Relaxed structures: MnO2

In MnO2, one O atom in 24 was replaced by H, N or P. All runs used one cell of 36 atoms, in which the atoms and the lattice relaxed.

MnO2 (P42nm), spin-polarized, relaxed in PBE:
{"group": "P4_2nm", "cell": {"a": 4.434, "c": 2.865}, "sites": [["Mn", "2a", 0, 0, 0.4953], ["O", "4c", 0.1946, 0.1946, 0.0024]]}

H substituting for O in MnO2 (P42nm), 1 in 24, spin-polarized, relaxed in PBE:
36
Lattice="4.4505 4.4505 0.0084 -4.4319 4.4319 0 -0.001 -4.4329 8.57" pbc="T T T"
H 1.397 1.397 0.017
Mn 0.008 4.44 0.021
Mn 4.427 4.427 0.009
O -0.831 0.892 1.415
Mn -2.209 2.223 1.443
O 0.859 3.548 1.413
O -3.54 3.601 1.415
O -0.884 5.291 1.413
Mn 2.252 2.252 1.462
Mn 0.017 0.017 2.866
O 1.359 1.359 2.851
O -1.351 3.081 2.857
O 3.109 3.109 2.871
Mn 0.001 4.433 2.877
O 1.366 5.798 2.856
O 0.868 -0.856 4.288
O -0.856 0.868 4.288
Mn -2.224 2.208 4.304
Mn 2.225 2.225 4.299
O 0.869 3.576 4.281
O -0.856 5.3 4.281
O -1.359 -1.359 5.699
Mn -0.009 -0.009 5.731
O -3.083 1.349 5.701
O 1.362 1.362 5.723
O -1.342 3.089 5.727
Mn 0.029 4.461 5.736
O 0.857 -0.892 7.148
O -0.892 0.857 7.148
O 3.615 0.907 7.143
Mn -2.183 2.249 7.14
O 0.907 3.615 7.143
Mn 2.231 2.231 7.16
O -1.351 -1.351 8.563
O 1.364 1.364 8.57
O -1.394 3.038 8.557

N substituting for O in MnO2 (P42nm), 1 in 24, spin-polarized, relaxed in PBE:
36
Lattice="4.4401 4.4401 -0.0069 -4.4362 4.4362 0 -0.0088 -4.445 8.5936" pbc="T T T"
Mn 0.049 0.049 0.03
N 1.336 1.336 0.028
Mn 0.008 4.445 0.021
O -0.879 0.853 1.432
Mn -2.222 2.214 1.448
Mn 2.173 2.173 1.382
O -3.584 3.557 1.432
O 0.863 3.577 1.418
O -0.859 5.299 1.418
O 1.347 1.347 2.844
Mn -0.023 -0.023 2.885
O -1.355 3.081 2.855
O 3.077 3.077 2.856
Mn -0.003 4.433 2.877
O 1.356 5.793 2.853
O 0.857 -0.867 4.297
O -0.867 0.857 4.297
Mn -2.221 2.216 4.311
Mn 2.218 2.217 4.288
O 0.867 3.575 4.28
O -0.861 5.303 4.28
O -1.363 -1.363 5.721
Mn -0.014 -0.014 5.746
O 1.348 1.348 5.72
O -3.079 1.357 5.713
O -1.342 3.095 5.7
Mn 0.012 4.448 5.735
O 0.863 -0.88 7.161
O -0.88 0.863 7.161
O 3.577 0.866 7.15
Mn -2.187 2.249 7.163
Mn 2.213 2.213 7.164
O 0.866 3.577 7.15
O -1.363 -1.363 8.591
O 1.348 1.348 8.577
O -1.367 3.069 8.578

P substituting for O in MnO2 (P42nm), 1 in 24, spin-polarized, relaxed in PBE:
36
Lattice="4.529 4.5767 -0.0104 -4.514 4.5605 -0.0245 0.0068 -4.6034 8.7424" pbc="T T T"
O 2.963 3.05 0.005
O -1.517 3.412 -0.015
O 1.409 6.012 -0.02
P -2.41 4.673 0.546
O -0.874 0.846 1.428
O 0.807 3.764 1.39
O -1.164 5.342 1.392
O -3.398 3.765 1.465
Mn -2.202 2.09 1.562
Mn 2.162 2.511 1.598
O 1.293 1.511 2.927
O -1.344 3.053 2.904
O 1.347 5.984 2.874
Mn -0.012 0.071 3.016
O 3.271 3.236 2.957
Mn -0.02 4.522 2.953
Mn 2.285 2.338 4.346
O 0.935 3.736 4.33
O -0.892 5.472 4.289
O 0.913 -0.819 4.359
O -0.907 0.88 4.37
Mn -2.262 2.321 4.376
O 1.385 1.44 5.743
O -1.338 3.226 5.692
Mn 0.005 4.626 5.741
O -1.419 -1.4 5.794
Mn -0.013 -0.017 5.793
O -3.149 1.414 5.773
Mn 2.176 2.29 7.136
O -0.832 0.881 7.24
O 3.636 0.979 7.188
Mn -2.201 2.276 7.158
O 0.785 3.694 7.203
O 0.895 -0.912 7.254
Mn 4.206 -0.096 8.577
Mn 0.2 0.053 8.61
